Relaxed structures: MnGa

In MnGa, every Ga atom was replaced by Al or Fe. Each began in the structure of MnGa, and the atoms and the lattice relaxed within its symmetry.

MnGa (P4/mmm), spin-polarized, relaxed in PBE (Quantum ESPRESSO):
{"group": "P4/mmm", "cell": {"a": 2.707, "c": 3.667}, "sites": [["Ga", "1a", 0, 0, 0], ["Mn", "1d", 0.5, 0.5, 0.5]]}

MnGa (P4/mmm), spin-polarized, relaxed in r2SCAN+rVV10 (VASP):
{"group": "P4/mmm", "cell": {"a": 2.677, "c": 3.73}, "sites": [["Ga", "1a", 0, 0, 0], ["Mn", "1d", 0.5, 0.5, 0.5]]}

MnAl (P4/mmm), spin-polarized, relaxed in PBE (Quantum ESPRESSO):
{"group": "P4/mmm", "cell": {"a": 2.742, "c": 3.526}, "sites": [["Al", "1a", 0, 0, 0], ["Mn", "1d", 0.5, 0.5, 0.5]]}

MnFe (P4/mmm), relaxed in PBE (Quantum ESPRESSO) (doubtful):
{"group": "P4/mmm", "cell": {"a": 2.452, "c": 3.478}, "sites": [["Fe", "1a", 0, 0, 0], ["Mn", "1d", 0.5, 0.5, 0.5]]}

MnFe (P4/mmm), relaxed in r2SCAN+rVV10 (VASP) (doubtful):
{"group": "P4/mmm", "cell": {"a": 2.424, "c": 3.435}, "sites": [["Fe", "1a", 0, 0, 0], ["Mn", "1d", 0.5, 0.5, 0.5]]}

MnFe (P4/mmm), held on the lattice of MnGa, spin-polarized, relaxed in PBE (Quantum ESPRESSO):
{"group": "P4/mmm", "cell": {"a": 2.707, "c": 3.667}, "sites": [["Fe", "1a", 0, 0, 0], ["Mn", "1d", 0.5, 0.5, 0.5]]}

MnFe (P4/mmm), held on the lattice of MnGa, spin-polarized, relaxed in PBEsol (VASP) (doubtful):
{"group": "P4/mmm", "cell": {"a": 2.672, "c": 3.575}, "sites": [["Fe", "1a", 0, 0, 0], ["Mn", "1d", 0.5, 0.5, 0.5]]}

MnFe (P4/mmm), held on the lattice of MnGa, spin-polarized, relaxed in r2SCAN+rVV10 (VASP):
{"group": "P4/mmm", "cell": {"a": 2.677, "c": 3.73}, "sites": [["Fe", "1a", 0, 0, 0], ["Mn", "1d", 0.5, 0.5, 0.5]]}
